Relaxed structures: ScVO4

In ScVO4, every Sc atom was replaced by Al or Ga. Each began in the structure of ScVO4, and the atoms and the lattice relaxed within its symmetry.

ScVO4 (I41/amd), relaxed in r2SCAN+D3(BJ)-ATM:
{"group": "I4_1/amd", "origin": 2, "cell": {"a": 6.765, "c": 6.106}, "sites": [["O", "16h", 0, 0.0569, 0.6968], ["Sc", "4b", 0, 0.25, 0.375], ["V", "4a", 0, 0.25, 0.875]]}

AlVO4 (Fd-3m), relaxed in r2SCAN:
{"group": "Fd-3m", "origin": 2, "cell": {"a": 8.061}, "sites": [["Al", "8a", 0.125, 0.125, 0.125], ["O", "32e", 0.0023, 0.0023, 0.7477], ["V", "8b", 0.125, 0.125, 0.625]]}

AlVO4 (Fd-3m), relaxed in PBEsol:
{"group": "Fd-3m", "origin": 2, "cell": {"a": 8.067}, "sites": [["Al", "8a", 0.125, 0.125, 0.125], ["O", "32e", 0.0025, 0.0025, 0.7475], ["V", "8b", 0.125, 0.125, 0.625]]}

AlVO4 (Fd-3m), relaxed in r2SCAN+D3(BJ)-ATM:
{"group": "Fd-3m", "origin": 2, "cell": {"a": 8.048}, "sites": [["Al", "8a", 0.125, 0.125, 0.125], ["O", "32e", 0.0022, 0.0022, 0.7478], ["V", "8b", 0.125, 0.125, 0.625]]}

GaVO4 (Fd-3m), relaxed in PBEsol:
{"group": "Fd-3m", "origin": 2, "cell": {"a": 8.2}, "sites": [["Ga", "8a", 0.125, 0.125, 0.125], ["O", "32e", 0.0047, 0.0047, 0.7453], ["V", "8b", 0.125, 0.125, 0.625]]}

GaVO4 (Fd-3m), relaxed in r2SCAN+D3(BJ)-ATM:
{"group": "Fd-3m", "origin": 2, "cell": {"a": 8.184}, "sites": [["Ga", "8a", 0.125, 0.125, 0.125], ["O", "32e", 0.0046, 0.0046, 0.7454], ["V", "8b", 0.125, 0.125, 0.625]]}

GaVO4 (started in Fd-3m), relaxed in HSE06:
{"group": "I4_1/amd", "origin": 2, "cell": {"a": 5.787, "c": 8.183}, "sites": [["Ga", "4b", 0, 0.25, 0.375], ["O", "16h", 0, 0.0104, 0.7555], ["V", "4a", 0, 0.25, 0.875]]}

GaVO4 (I41/amd), held on the lattice of ScVO4, relaxed in r2SCAN:
{"group": "I4_1/amd", "origin": 2, "cell": {"a": 6.78, "c": 6.117}, "sites": [["Ga", "4b", 0, 0.25, 0.375], ["O", "16h", 0, 0.0437, 0.7075], ["V", "4a", 0, 0.25, 0.875]]}

GaVO4 (I41/amd), held on the lattice of ScVO4, relaxed in PBEsol:
{"group": "I4_1/amd", "origin": 2, "cell": {"a": 6.77, "c": 6.073}, "sites": [["Ga", "4b", 0, 0.25, 0.375], ["O", "16h", 0, 0.0435, 0.707], ["V", "4a", 0, 0.25, 0.875]]}

GaVO4 (I41/amd), held on the lattice of ScVO4, relaxed in r2SCAN+D3(BJ)-ATM:
{"group": "I4_1/amd", "origin": 2, "cell": {"a": 6.765, "c": 6.106}, "sites": [["Ga", "4b", 0, 0.25, 0.375], ["O", "16h", 0, 0.0434, 0.7075], ["V", "4a", 0, 0.25, 0.875]]}

GaVO4 (I41/amd), held on the lattice of ScVO4, relaxed in HSE06:
{"group": "I4_1/amd", "origin": 2, "cell": {"a": 6.775, "c": 6.098}, "sites": [["Ga", "4b", 0, 0.25, 0.375], ["O", "16h", 0, 0.0456, 0.7079], ["V", "4a", 0, 0.25, 0.875]]}
